Relaxed structures: AgCuZnGeTe4

Biaxial strain was applied to AgCuZnGeTe4 in the (001) plane. Positive strain is tensile. The atoms and the rest of the lattice relaxed, so that the only stress is the imposed one.

AgCuZnGeTe4 (I-4), relaxed in PBEsol (GPAW):
{"group": "I-4", "cell": {"a": 6.086, "c": 12.105}, "sites": [["Ag", "2a", 0, 0, 0], ["Cu", "2b", 0, 0, 0.5], ["Ge", "2c", 0, 0.5, 0.25], ["Te", "8g", 0.237, 0.2387, 0.3779], ["Zn", "2d", 0, 0.5, 0.75]]}

AgCuZnGeTe4 (I-4), relaxed in SOGGA (VASP):
{"group": "I-4", "cell": {"a": 6.068, "c": 12.057}, "sites": [["Ag", "2a", 0, 0, 0], ["Cu", "2b", 0, 0, 0.5], ["Ge", "2c", 0, 0.5, 0.25], ["Te", "8g", 0.2367, 0.2386, 0.378], ["Zn", "2d", 0, 0.5, 0.75]]}

AgCuZnGeTe4 (I-4), -2% biaxial strain in the (001) plane, relaxed in r2SCAN (VASP):
{"group": "I-4", "cell": {"a": 6.006, "c": 12.584}, "sites": [["Ag", "2a", 0, 0, 0], ["Cu", "2b", 0, 0, 0.5], ["Ge", "2c", 0, 0.5, 0.25], ["Te", "8g", 0.2352, 0.2392, 0.3755], ["Zn", "2d", 0, 0.5, 0.75]]}

AgCuZnGeTe4 (I-4), -2% biaxial strain in the (001) plane, relaxed in PBEsol (GPAW):
{"group": "I-4", "cell": {"a": 5.964, "c": 12.419}, "sites": [["Ag", "2a", 0, 0, 0], ["Cu", "2b", 0, 0, 0.5], ["Ge", "2c", 0, 0.5, 0.25], ["Te", "8g", 0.2377, 0.238, 0.377], ["Zn", "2d", 0, 0.5, 0.75]]}

AgCuZnGeTe4 (I-4), -2% biaxial strain in the (001) plane, relaxed in SOGGA (VASP):
{"group": "I-4", "cell": {"a": 5.947, "c": 12.377}, "sites": [["Ag", "2a", 0, 0, 0], ["Cu", "2b", 0, 0, 0.5], ["Ge", "2c", 0, 0.5, 0.25], ["Te", "8g", 0.2374, 0.2379, 0.3772], ["Zn", "2d", 0, 0.5, 0.75]]}

AgCuZnGeTe4 (I-4), -1% biaxial strain in the (001) plane, relaxed in r2SCAN (VASP):
{"group": "I-4", "cell": {"a": 6.068, "c": 12.435}, "sites": [["Ag", "2a", 0, 0, 0], ["Cu", "2b", 0, 0, 0.5], ["Ge", "2c", 0, 0.5, 0.25], ["Te", "8g", 0.2348, 0.2395, 0.3759], ["Zn", "2d", 0, 0.5, 0.75]]}

AgCuZnGeTe4 (I-4), -1% biaxial strain in the (001) plane, relaxed in PBEsol (GPAW):
{"group": "I-4", "cell": {"a": 6.025, "c": 12.263}, "sites": [["Ag", "2a", 0, 0, 0], ["Cu", "2b", 0, 0, 0.5], ["Ge", "2c", 0, 0.5, 0.25], ["Te", "8g", 0.2373, 0.2383, 0.3774], ["Zn", "2d", 0, 0.5, 0.75]]}

AgCuZnGeTe4 (I-4), -1% biaxial strain in the (001) plane, relaxed in SOGGA (VASP):
{"group": "I-4", "cell": {"a": 6.008, "c": 12.218}, "sites": [["Ag", "2a", 0, 0, 0], ["Cu", "2b", 0, 0, 0.5], ["Ge", "2c", 0, 0.5, 0.25], ["Te", "8g", 0.237, 0.2383, 0.3776], ["Zn", "2d", 0, 0.5, 0.75]]}

AgCuZnGeTe4 (I-4), +1% biaxial strain in the (001) plane, relaxed in r2SCAN (VASP):
{"group": "I-4", "cell": {"a": 6.19, "c": 12.13}, "sites": [["Ag", "2a", 0, 0, 0], ["Cu", "2b", 0, 0, 0.5], ["Ge", "2c", 0, 0.5, 0.25], ["Te", "8g", 0.2339, 0.2401, 0.3767], ["Zn", "2d", 0, 0.5, 0.75]]}

AgCuZnGeTe4 (I-4), +1% biaxial strain in the (001) plane, relaxed in PBEsol (GPAW):
{"group": "I-4", "cell": {"a": 6.147, "c": 11.944}, "sites": [["Ag", "2a", 0, 0, 0], ["Cu", "2b", 0, 0, 0.5], ["Ge", "2c", 0, 0.5, 0.25], ["Te", "8g", 0.2367, 0.239, 0.3783], ["Zn", "2d", 0, 0.5, 0.75]]}

AgCuZnGeTe4 (I-4), +1% biaxial strain in the (001) plane, relaxed in SOGGA (VASP):
{"group": "I-4", "cell": {"a": 6.129, "c": 11.893}, "sites": [["Ag", "2a", 0, 0, 0], ["Cu", "2b", 0, 0, 0.5], ["Ge", "2c", 0, 0.5, 0.25], ["Te", "8g", 0.2364, 0.2389, 0.3785], ["Zn", "2d", 0, 0.5, 0.75]]}

AgCuZnGeTe4 (I-4), +2% biaxial strain in the (001) plane, relaxed in r2SCAN (VASP):
{"group": "I-4", "cell": {"a": 6.251, "c": 11.976}, "sites": [["Ag", "2a", 0, 0, 0], ["Cu", "2b", 0, 0, 0.5], ["Ge", "2c", 0, 0.5, 0.25], ["Te", "8g", 0.2335, 0.2404, 0.3771], ["Zn", "2d", 0, 0.5, 0.75]]}

AgCuZnGeTe4 (I-4), +2% biaxial strain in the (001) plane, relaxed in PBEsol (GPAW):
{"group": "I-4", "cell": {"a": 6.208, "c": 11.781}, "sites": [["Ag", "2a", 0, 0, 0], ["Cu", "2b", 0, 0, 0.5], ["Ge", "2c", 0, 0.5, 0.25], ["Te", "8g", 0.2365, 0.2393, 0.3787], ["Zn", "2d", 0, 0.5, 0.75]]}

AgCuZnGeTe4 (I-4), +2% biaxial strain in the (001) plane, relaxed in SOGGA (VASP):
{"group": "I-4", "cell": {"a": 6.19, "c": 11.726}, "sites": [["Ag", "2a", 0, 0, 0], ["Cu", "2b", 0, 0, 0.5], ["Ge", "2c", 0, 0.5, 0.25], ["Te", "8g", 0.2362, 0.2392, 0.3789], ["Zn", "2d", 0, 0.5, 0.75]]}

AgCuZnGeTe4 (I-4), +2% biaxial strain in the (001) plane, other dimensions held, relaxed in r2SCAN (VASP):
{"group": "I-4", "cell": {"a": 6.251, "c": 12.287}, "sites": [["Ag", "2a", 0, 0, 0], ["Cu", "2b", 0, 0, 0.5], ["Ge", "2c", 0, 0.5, 0.25], ["Te", "8g", 0.2333, 0.2407, 0.3766], ["Zn", "2d", 0, 0.5, 0.75]]}

AgCuZnGeTe4 (I-4), +2% biaxial strain in the (001) plane, other dimensions held, relaxed in PBEsol (GPAW):
{"group": "I-4", "cell": {"a": 6.208, "c": 12.104}, "sites": [["Ag", "2a", 0, 0, 0], ["Cu", "2b", 0, 0, 0.5], ["Ge", "2c", 0, 0.5, 0.25], ["Te", "8g", 0.2362, 0.2395, 0.3783], ["Zn", "2d", 0, 0.5, 0.75]]}

AgCuZnGeTe4 (I-4), +2% biaxial strain in the (001) plane, other dimensions held, relaxed in SOGGA (VASP):
{"group": "I-4", "cell": {"a": 6.19, "c": 12.057}, "sites": [["Ag", "2a", 0, 0, 0], ["Cu", "2b", 0, 0, 0.5], ["Ge", "2c", 0, 0.5, 0.25], ["Te", "8g", 0.2359, 0.2395, 0.3785], ["Zn", "2d", 0, 0.5, 0.75]]}
